Relaxed structures: In2GaP2As

One point defect at a time was put into In2GaP2As: P-on-Ga antisite; As interstitial. The perfect cell has 30 atoms. Its lattice was held, and the atoms relaxed.

In2GaP2As (Imm2), relaxed in LDA (VASP):
{"group": "Imm2", "cell": {"a": 4.072, "b": 12.174, "c": 5.765}, "sites": [["As", "2b", 0, 0.5, 0.7251], ["Ga", "2a", 0, 0, 0.9886], ["In", "4d", 0, 0.3321, 0.0056], ["P", "4d", 0, 0.1595, 0.7627]]}

A neutral P-on-Ga antisite in In2GaP2As (Imm2), 30-atom cell, relaxed in LDA (VASP):
30
Lattice="-6.1076 6.0869 -2.8825 -6.1076 -6.0869 -2.8825 -8.1435 0 5.765" pbc="T T T"
As -10.016 0 -4.521
In -10.181 -2.033 -2.877
In -10.181 2.033 -2.877
In -6.108 -2.078 -2.848
In -6.108 2.078 -2.848
P -12.223 -1.94 -1.393
P -8.152 -1.943 -1.387
P -4.09 -1.935 -1.36
P -12.223 1.94 -1.393
P -8.152 1.943 -1.387
P -4.09 1.935 -1.36
Ga -16.152 0 -0.088
Ga -12.194 0 -0.09
Ga -8.181 0 -0.086
Ga -4.216 0 -0.052
In -12.178 -4.045 0.035
In -8.168 -4.046 0.012
P -20.329 0 0.011
In -12.178 4.045 0.035
In -8.168 4.046 0.012
As -14.176 0 1.31
As -10.188 0 1.278
As -6.202 0 1.313
As -2.224 0 1.284
P -14.22 -4.241 1.539
P -10.157 -4.112 1.55
P -10.157 4.112 1.55
P -14.22 4.241 1.539
In -10.184 -1.995 2.946
In -10.184 1.995 2.946

A neutral As interstitial in In2GaP2As (Imm2), 30-atom cell, spin-polarized, relaxed in LDA (VASP):
31
Lattice="-6.1076 6.0869 -2.8825 -6.1076 -6.0869 -2.8825 -8.1435 0 5.765" pbc="T T T"
As -10.311 0 -4.476
In -10.05 -2.008 -2.82
In -10.05 2.008 -2.82
In -6.04 -2.23 -2.713
In -6.04 2.23 -2.713
P -12.134 -1.937 -1.415
P -12.134 1.937 -1.415
P -8.075 -1.971 -1.259
P -3.963 -1.985 -1.307
P -8.075 1.971 -1.259
P -3.963 1.985 -1.307
Ga -16.49 0 -0.17
Ga -11.927 0 -0.193
Ga -4.011 0 -0.07
In -12.157 -3.999 0.013
Ga -7.907 0 -0.029
In -12.157 3.999 0.013
In -8.113 -4.089 0.074
In -8.113 4.089 0.074
As -9.929 0 1.25
As -2.029 0 1.298
As -5.957 0 1.351
P -14.207 -4.16 1.468
P -10.161 -4.136 1.509
P -10.161 4.136 1.509
P -14.207 4.16 1.468
As -15.391 0 1.921
As -12.961 0 1.925
In -10.143 -2.029 2.884
In -10.143 2.029 2.884
Ga -8.2 0 5.672
